Relaxed structures: YB2

In YB2, one Y atom in 8 was replaced by K, Pb or Bi. All runs used one cell of 24 atoms, in which the atoms and the lattice relaxed.

YB2 (P6/mmm), relaxed in HISS:
{"group": "P6/mmm", "cell": {"a": 3.284, "c": 3.842}, "sites": [["B", "2d", "1/3", "2/3", 0.5], ["Y", "1a", 0, 0, 0]]}

K substituting for Y in YB2 (P6/mmm), 1 in 8, relaxed in r2SCAN:
{"group": "P6/mmm", "cell": {"a": 6.588, "c": 7.883}, "sites": [["B", "4h", "1/3", "2/3", 0.2501], ["B", "12o", 0.1683, 0.3366, 0.2592], ["K", "1a", 0, 0, 0], ["Y", "1b", 0, 0, 0.5], ["Y", "3f", 0, 0.5, 0], ["Y", "3g", 0, 0.5, 0.5]]}

K substituting for Y in YB2 (P6/mmm), 1 in 8, relaxed in PBEsol:
{"group": "P6/mmm", "cell": {"a": 6.532, "c": 7.805}, "sites": [["B", "4h", "1/3", "2/3", 0.2509], ["B", "12o", 0.1683, 0.3366, 0.2589], ["K", "1a", 0, 0, 0], ["Y", "1b", 0, 0, 0.5], ["Y", "3f", 0, 0.5, 0], ["Y", "3g", 0, 0.5, 0.5]]}

K substituting for Y in YB2 (P6/mmm), 1 in 8, relaxed in r2SCAN+SOC:
{"group": "P6/mmm", "cell": {"a": 6.588, "c": 7.883}, "sites": [["B", "4h", "1/3", "2/3", 0.2501], ["B", "12o", 0.1683, 0.3365, 0.2592], ["K", "1a", 0, 0, 0], ["Y", "1b", 0, 0, 0.5], ["Y", "3f", 0, 0.5, 0], ["Y", "3g", 0, 0.5, 0.5]]}

K substituting for Y in YB2 (P6/mmm), 1 in 8, relaxed in HSE06:
{"group": "P6/mmm", "cell": {"a": 6.574, "c": 7.84}, "sites": [["B", "4h", "1/3", "2/3", 0.2497], ["B", "12o", 0.1681, 0.3363, 0.2596], ["K", "1a", 0, 0, 0], ["Y", "1b", 0, 0, 0.5], ["Y", "3f", 0, 0.5, 0], ["Y", "3g", 0, 0.5, 0.5]]}

K substituting for Y in YB2 (P6/mmm), 1 in 8, relaxed in HISS:
{"group": "P6/mmm", "cell": {"a": 6.561, "c": 7.835}, "sites": [["B", "4h", "1/3", "2/3", 0.2497], ["B", "12o", 0.168, 0.3361, 0.2595], ["K", "1a", 0, 0, 0], ["Y", "1b", 0, 0, 0.5], ["Y", "3f", 0, 0.5, 0], ["Y", "3g", 0, 0.5, 0.5]]}

Pb substituting for Y in YB2 (P6/mmm), 1 in 8, relaxed in r2SCAN:
{"group": "P6/mmm", "cell": {"a": 6.521, "c": 7.941}, "sites": [["B", "4h", "1/3", "2/3", 0.2486], ["B", "12o", 0.1686, 0.3371, 0.2615], ["Pb", "1a", 0, 0, 0], ["Y", "1b", 0, 0, 0.5], ["Y", "3f", 0, 0.5, 0], ["Y", "3g", 0, 0.5, 0.5]]}

Pb substituting for Y in YB2 (P6/mmm), 1 in 8, relaxed in PBEsol:
{"group": "P6/mmm", "cell": {"a": 6.473, "c": 7.822}, "sites": [["B", "4h", "1/3", "2/3", 0.2487], ["B", "12o", 0.1686, 0.3373, 0.2607], ["Pb", "1a", 0, 0, 0], ["Y", "1b", 0, 0, 0.5], ["Y", "3f", 0, 0.5, 0], ["Y", "3g", 0, 0.5, 0.5]]}

Pb substituting for Y in YB2 (P6/mmm), 1 in 8, relaxed in r2SCAN+SOC:
{"group": "P6/mmm", "cell": {"a": 6.518, "c": 7.944}, "sites": [["B", "4h", "1/3", "2/3", 0.2485], ["B", "12o", 0.1686, 0.3371, 0.2618], ["Pb", "1a", 0, 0, 0], ["Y", "1b", 0, 0, 0.5], ["Y", "3f", 0, 0.5, 0], ["Y", "3g", 0, 0.5, 0.5]]}

Pb substituting for Y in YB2 (P6/mmm), 1 in 8, relaxed in HSE06:
{"group": "P6/mmm", "cell": {"a": 6.505, "c": 7.889}, "sites": [["B", "4h", "1/3", "2/3", 0.2486], ["B", "12o", 0.1684, 0.3367, 0.2616], ["Pb", "1a", 0, 0, 0], ["Y", "1b", 0, 0, 0.5], ["Y", "3f", 0, 0.5, 0], ["Y", "3g", 0, 0.5, 0.5]]}

Pb substituting for Y in YB2 (P6/mmm), 1 in 8, relaxed in HISS:
{"group": "P6/mmm", "cell": {"a": 6.492, "c": 7.881}, "sites": [["B", "4h", "1/3", "2/3", 0.2488], ["B", "12o", 0.1683, 0.3366, 0.2613], ["Pb", "1a", 0, 0, 0], ["Y", "1b", 0, 0, 0.5], ["Y", "3f", 0, 0.5, 0], ["Y", "3g", 0, 0.5, 0.5]]}

Bi substituting for Y in YB2 (P6/mmm), 1 in 8, relaxed in r2SCAN:
{"group": "P6/mmm", "cell": {"a": 6.536, "c": 7.902}, "sites": [["B", "4h", "1/3", "2/3", 0.2494], ["B", "12o", 0.1691, 0.3383, 0.2601], ["Bi", "1a", 0, 0, 0], ["Y", "1b", 0, 0, 0.5], ["Y", "3f", 0, 0.5, 0], ["Y", "3g", 0, 0.5, 0.5]]}

Bi substituting for Y in YB2 (P6/mmm), 1 in 8, relaxed in PBEsol:
{"group": "P6/mmm", "cell": {"a": 6.487, "c": 7.809}, "sites": [["B", "4h", "1/3", "2/3", 0.2494], ["B", "12o", 0.1691, 0.3382, 0.2601], ["Bi", "1a", 0, 0, 0], ["Y", "1b", 0, 0, 0.5], ["Y", "3f", 0, 0.5, 0], ["Y", "3g", 0, 0.5, 0.5]]}

Bi substituting for Y in YB2 (P6/mmm), 1 in 8, relaxed in r2SCAN+SOC:
{"group": "P6/mmm", "cell": {"a": 6.533, "c": 7.913}, "sites": [["B", "4h", "1/3", "2/3", 0.2493], ["B", "12o", 0.1692, 0.3385, 0.2607], ["Bi", "1a", 0, 0, 0], ["Y", "1b", 0, 0, 0.5], ["Y", "3f", 0, 0.5, 0], ["Y", "3g", 0, 0.5, 0.5]]}

Bi substituting for Y in YB2 (P6/mmm), 1 in 8, relaxed in HSE06:
{"group": "P6/mmm", "cell": {"a": 6.522, "c": 7.848}, "sites": [["B", "4h", "1/3", "2/3", 0.2495], ["B", "12o", 0.169, 0.338, 0.2599], ["Bi", "1a", 0, 0, 0], ["Y", "1b", 0, 0, 0.5], ["Y", "3f", 0, 0.5, 0], ["Y", "3g", 0, 0.5, 0.5]]}

Bi substituting for Y in YB2 (P6/mmm), 1 in 8, relaxed in HISS:
{"group": "P6/mmm", "cell": {"a": 6.507, "c": 7.845}, "sites": [["B", "4h", "1/3", "2/3", 0.2495], ["B", "12o", 0.1689, 0.3377, 0.2598], ["Bi", "1a", 0, 0, 0], ["Y", "1b", 0, 0, 0.5], ["Y", "3f", 0, 0.5, 0], ["Y", "3g", 0, 0.5, 0.5]]}
